TaMoIr3Co3 (Amm2)

The starting structure is that of TaMoCo6 (P-6m2), with half of the Co replaced by Ir in one ordered arrangement.

The geometry is from PBEsol (VASP, 450 eV cutoff) under symmetry constraints. Values from the machine-learned potential MACE-MPA-0 follow a separate relaxation.

Computing times, on virtual CPUs of a shared server
Method | k-points | One run
PBEsol (VASP) | 9×8×8 | 4.8 min on 1 CPU
r2SCAN (VASP) | 9×8×8 | 9.1 min on 4 CPUs
MACE-MPA-0 | n/a | under 1 s on 1 CPU
One run is the wall time to compute the 8-atom cell from scratch, at fixed geometry with those k-points, plus any analysis of its bands, orbitals and charges, which differs between methods.

The density of states is a broadened average over interpolated bands, and can be 20% or more from the value at the Fermi level itself. The properties listed below are for a state with no moment on Co.

The crystal is orthorhombic (Amm2). Its primitive cell in extended XYZ format, in Å:
8
Lattice="0 -4.2612 0 -4.5763 0 2.6844 -4.5763 0 -2.6844" pbc="T T T"
Co -5.354 0 1.431
Co -5.354 0 -1.431
Co -1.497 -2.131 0
Mo -2.962 0 0
Ta -6.071 -2.131 0
Ir -7.665 0 0
Ir -3.854 -2.131 -1.346
Ir -3.854 -2.131 1.346

Formation energy (eV/atom): PBEsol gives −0.332, MACE-MPA-0 gives −0.287
Volume per atom (Å³): PBEsol gives 13.09, MACE-MPA-0 gives 13.52
Bulk modulus (GPa): MACE-MPA-0 gives 288
Density of states at E_F (states/eV per atom): PBEsol gives 0.72

It has no band gap in PBEsol, and the states at the Fermi level are mainly Co d and Ir d.

At 0 K, MACE-MPA-0 finds no imaginary vibration in a supercell of 64 atoms.